Relaxed structures: Ga4Al3P7

The amount of O in Ga4Al3P7 was varied, by putting it in place of one P atom (site 3 of 4) in cells of 28 and 14 atoms. In each cell the atoms and the lattice relaxed.

O substituting for P (site 3 of 4) in Ga4Al3P7 (I-4m2), 7.14% O, relaxed in r2SCAN (doubtful: the cells may differ in a second way, such as a distortion that only some of them made, so their differences needn't come from the stated change):
28
Lattice="-3.8635 3.8095 -0.033 -3.864 -3.8101 -0.0332 2.0933 1.9058 18.9398" pbc="T T T"
P -5.779 0 1.246
P -1.913 -0.007 1.281
Ga -1.933 -1.91 2.666
Ga -1.92 1.903 2.66
P -3.872 -1.904 4.018
P -3.868 1.896 4.009
Al -3.882 -0.001 5.408
Al -0.017 -0.006 5.419
P -5.837 -0.004 6.747
P -1.947 -0.004 6.787
Ga -1.98 -1.904 8.171
Ga -1.978 1.896 8.171
P -3.919 1.85 9.529
P -0.055 1.952 9.564
Ga -0.066 -0.005 10.807
Ga -3.872 -0.003 11.007
P -1.871 -0.003 12.236
O -1.46 3.807 12.545
Al -5.553 1.644 13.329
Al -1.689 2.161 13.361
P -3.635 1.94 14.687
P 0.229 1.864 14.72
Ga -3.593 -0.003 16.037
Ga -3.701 3.807 16.101
P -1.714 3.806 17.413
P -1.745 -0.002 17.492
Al -5.605 1.879 18.802
Al -1.74 1.924 18.837

O substituting for P (site 3 of 4) in Ga4Al3P7 (I-4m2), 7.14% O, relaxed in PBEsol (doubtful: the cells may differ in a second way, such as a distortion that only some of them made, so their differences needn't come from the stated change):
28
Lattice="-3.8544 3.8086 -0.0244 -3.8546 -3.8089 -0.0244 2.0466 1.9045 18.8316" pbc="T T T"
P -5.77 0 1.253
P -1.914 -0.007 1.278
Ga -1.932 -1.909 2.658
Ga -1.916 1.901 2.651
P -3.862 -1.903 4.012
P -3.858 1.896 3.999
Al -3.872 0 5.397
Al -0.009 -0.007 5.402
P -5.814 -0.003 6.749
P -1.938 -0.004 6.767
Ga -1.965 -1.896 8.151
Ga -1.963 1.889 8.15
P -3.897 1.861 9.508
P -0.042 1.939 9.535
Ga -0.044 -0.004 10.81
Ga -3.879 -0.003 10.953
P -1.894 -0.004 12.19
O -1.549 3.805 12.406
Al -5.602 1.638 13.24
Al -1.747 2.164 13.265
P -3.686 1.933 14.596
P 0.169 1.868 14.621
Ga -3.634 -0.003 15.942
Ga -3.755 3.805 16.002
P -1.764 3.805 17.298
P -1.793 -0.003 17.395
Al -5.641 1.872 18.703
Al -1.786 1.929 18.73

O substituting for P (site 3 of 4) in Ga4Al3P7 (I-4m2), 14.3% O, relaxed in r2SCAN:
14
Lattice="0 -3.7626 0 -3.856 0 0 1.928 -1.8813 -18.3685" pbc="T T T"
P 0 -1.881 -17.151
Ga 0 -3.763 -15.752
P -1.928 -3.763 -14.384
Al -1.928 -1.881 -12.982
P 0 -1.881 -11.61
Ga 0 -3.763 -10.207
P -1.928 -3.763 -8.824
Ga -1.928 -1.881 -7.392
O 0 -1.881 -6.457
Al 0 -3.763 -5.682
P -1.928 -3.763 -4.329
Ga -1.928 -1.881 -2.92
P 0 -1.881 -1.555
Al 0 -3.763 -0.152

O substituting for P (site 3 of 4) in Ga4Al3P7 (I-4m2), 14.3% O, relaxed in PBEsol:
14
Lattice="0 -3.7792 0 -3.8528 0 0 1.9264 -1.8896 -18.1635" pbc="T T T"
P 0 -1.89 -16.963
Ga 0 -3.779 -15.576
P -1.926 -3.779 -14.213
Al -1.926 -1.89 -12.82
P 0 -1.89 -11.445
Ga 0 -3.779 -10.054
P -1.926 -3.779 -8.668
Ga -1.926 -1.89 -7.272
O 0 -1.89 -6.39
Al 0 -3.779 -5.675
P -1.926 -3.779 -4.324
Ga -1.926 -1.89 -2.928
P 0 -1.89 -1.566
Al 0 -3.779 -0.169
